Relaxed structures: GeHfO4

In GeHfO4, one Ge atom in 6 was replaced by Ga or Bi. All runs used one cell of 36 atoms, in which the atoms and the lattice relaxed.

GeHfO4 (P63mc), relaxed in rSCAN (VASP):
{"group": "P6_3mc", "cell": {"a": 5.992, "c": 9.768}, "sites": [["Ge", "2b", "1/3", "2/3", 0.5624], ["Hf", "2b", "1/3", "2/3", 0.9378], ["O", "2b", "1/3", "2/3", 0.7413], ["O", "6c", 0.0159, 0.5079, 0.5028]]}

Ga substituting for Ge in GeHfO4 (P63mc), 1 in 6, spin-polarized, relaxed in PBE (VASP):
{"group": "P31m", "cell": {"a": 10.473, "c": 9.857}, "sites": [["Ga", "1a", 0, 0, 0.9375], ["Ge", "2b", "1/3", "2/3", 0.9363], ["Ge", "3c", 0, 0.6648, 0.4385], ["Hf", "1a", 0, 0, 0.5567], ["Hf", "2b", "1/3", "2/3", 0.5625], ["Hf", "3c", 0, 0.6626, 0.0636], ["O", "1a", 0, 0, 0.7508], ["O", "2b", "1/3", "2/3", 0.7585], ["O", "3c", 0, 0.6638, 0.2609], ["O", "3c", 0, 0.8234, 0.4952], ["O", "3c", 0, 0.8349, 0.9998], ["O", "6d", 0.1579, 0.6653, 0.4982], ["O", "6d", 0.1748, 0.664, 0.9962]]}

Bi substituting for Ge in GeHfO4 (P63mc), 1 in 6, spin-polarized, relaxed in PBE (VASP):
{"group": "P31m", "cell": {"a": 10.511, "c": 10.023}, "sites": [["Bi", "1a", 0, 0, 0.9322], ["Ge", "2b", "1/3", "2/3", 0.9341], ["Ge", "3c", 0, 0.6584, 0.4374], ["Hf", "1a", 0, 0, 0.5256], ["Hf", "2b", "1/3", "2/3", 0.5667], ["Hf", "3c", 0, 0.6457, 0.0722], ["O", "1a", 0, 0, 0.7174], ["O", "2b", "1/3", "2/3", 0.7596], ["O", "3c", 0, 0.6295, 0.2651], ["O", "3c", 0, 0.8233, 0.0248], ["O", "3c", 0, 0.8233, 0.4667], ["O", "6d", 0.1584, 0.6681, 0.5066], ["O", "6d", 0.1706, 0.6517, 0.9943]]}

Bi substituting for Ge in GeHfO4 (P63mc), 1 in 6, spin-polarized, relaxed in rSCAN (VASP):
{"group": "P31m", "cell": {"a": 10.452, "c": 9.975}, "sites": [["Bi", "1a", 0, 0, 0.0681], ["Ge", "2b", "1/3", "2/3", 0.0659], ["Ge", "3c", 0, 0.3416, 0.5627], ["Hf", "1a", 0, 0, 0.4746], ["Hf", "2b", "1/3", "2/3", 0.4332], ["Hf", "3c", 0, 0.3532, 0.9277], ["O", "1a", 0, 0, 0.2831], ["O", "2b", "1/3", "2/3", 0.2408], ["O", "3c", 0, 0.1756, 0.9741], ["O", "3c", 0, 0.1763, 0.5335], ["O", "3c", 0, 0.3705, 0.7355], ["O", "6d", 0.1588, 0.4907, 0.4934], ["O", "6d", 0.1707, 0.5172, 0.0055]]}
